Relaxed structures: Ta2VFe3

One point defect at a time was put into Ta2VFe3: Ta-on-V antisite; V-on-Fe antisite. The perfect cell has 24 atoms. Its lattice was held, and the atoms relaxed.

Ta2VFe3 (R-3m), spin-polarized, relaxed in r2SCAN+rVV10 (doubtful):
{"group": "R-3m", "cell": {"a": 4.887, "c": 11.856}, "sites": [["Fe", "9d", 0, 0.5, 0.5], ["Ta", "6c", 0, 0, 0.3741], ["V", "3a", 0, 0, 0]]}

A neutral Ta-on-V antisite in Ta2VFe3 (R-3m), 24-atom cell, spin-polarized, relaxed in r2SCAN (doubtful):
{"group": "R-3m", "cell": {"a": 9.808, "c": 11.897}, "sites": [["Fe", "18g", 0, 0.2495, 0.5], ["Fe", "18h", 0.0845, 0.1689, 0.171], ["Ta", "3a", 0, 0, 0], ["Ta", "6c", 0, 0, 0.3757], ["Ta", "18h", 0.0031, 0.5015, 0.3739], ["V", "9e", 0, 0.5, 0]]}

A neutral Ta-on-V antisite in Ta2VFe3 (R-3m), 24-atom cell, spin-polarized, relaxed in PBEsol:
{"group": "R-3m", "cell": {"a": 9.729, "c": 11.324}, "sites": [["Fe", "18g", 0, 0.2499, 0.5], ["Fe", "18h", 0.0849, 0.1698, 0.1725], ["Ta", "3a", 0, 0, 0], ["Ta", "6c", 0, 0, 0.3759], ["Ta", "18h", 0.0038, 0.5019, 0.374], ["V", "9e", 0, 0.5, 0]]}

A neutral Ta-on-V antisite in Ta2VFe3 (R-3m), 24-atom cell, spin-polarized, relaxed in r2SCAN+rVV10 (doubtful):
{"group": "R-3m", "cell": {"a": 9.775, "c": 11.856}, "sites": [["Fe", "18g", 0, 0.2495, 0.5], ["Fe", "18h", 0.0845, 0.169, 0.171], ["Ta", "3a", 0, 0, 0], ["Ta", "6c", 0, 0, 0.3758], ["Ta", "18h", 0.0031, 0.5016, 0.374], ["V", "9e", 0, 0.5, 0]]}

A neutral V-on-Fe antisite in Ta2VFe3 (R-3m), 24-atom cell, spin-polarized, relaxed in r2SCAN (doubtful):
{"group": "C2/m", "cell": {"a": 9.745, "b": 9.808, "c": 6.913, "beta": 90.52}, "sites": [["Fe", "2b", 0, 0.5, 0], ["Fe", "4f", 0.25, 0.25, 0.5], ["Fe", "8j", 0.1236, 0.3746, 0.7491], ["Fe", "8j", 0.1256, 0.1249, 0.7485], ["Ta", "4i", 0.1239, 0.5, 0.3736], ["Ta", "4i", 0.1273, 0, 0.3766], ["Ta", "8j", 0.1277, 0.25, 0.1264], ["V", "2a", 0, 0, 0], ["V", "4h", 0, 0.2494, 0.5], ["V", "4i", 0.2494, 0.5, 0.9967]]}

A neutral V-on-Fe antisite in Ta2VFe3 (R-3m), 24-atom cell, spin-polarized, relaxed in PBEsol:
{"group": "C2/m", "cell": {"a": 9.41, "b": 9.729, "c": 6.768, "beta": 92.75}, "sites": [["Fe", "2b", 0, 0.5, 0], ["Fe", "4f", 0.25, 0.25, 0.5], ["Fe", "8j", 0.1237, 0.374, 0.7489], ["Fe", "8j", 0.1251, 0.1253, 0.7512], ["Ta", "4i", 0.1232, 0.5, 0.374], ["Ta", "4i", 0.1283, 0, 0.3796], ["Ta", "8j", 0.127, 0.2505, 0.1275], ["V", "2a", 0, 0, 0], ["V", "4h", 0, 0.2498, 0.5], ["V", "4i", 0.2434, 0.5, 0.9976]]}

A neutral V-on-Fe antisite in Ta2VFe3 (R-3m), 24-atom cell, spin-polarized, relaxed in r2SCAN+rVV10 (doubtful):
{"group": "C2/m", "cell": {"a": 9.712, "b": 9.775, "c": 6.89, "beta": 90.52}, "sites": [["Fe", "2b", 0, 0.5, 0], ["Fe", "4f", 0.25, 0.25, 0.5], ["Fe", "8j", 0.1236, 0.3746, 0.7491], ["Fe", "8j", 0.1256, 0.1249, 0.7484], ["Ta", "4i", 0.1239, 0.5, 0.3736], ["Ta", "4i", 0.1273, 0, 0.3768], ["Ta", "8j", 0.1276, 0.2501, 0.1264], ["V", "2a", 0, 0, 0], ["V", "4h", 0, 0.2495, 0.5], ["V", "4i", 0.2494, 0.5, 0.9967]]}
